Relaxed structures: Tl2TiF6

In Tl2TiF6, a fraction x of the Tl atoms was replaced by Cs. Every composition used one cell of 9 atoms with 2 of these sites, and the atoms and the lattice relaxed.

Cs2TiF6 (P-3m1), relaxed in PBEsol (VASP):
{"group": "P-3m1", "cell": {"a": 6.151, "c": 4.978}, "sites": [["Cs", "2d", "1/3", "2/3", 0.7002], ["F", "6i", 0.1462, 0.2925, 0.2118], ["Ti", "1a", 0, 0, 0]]}
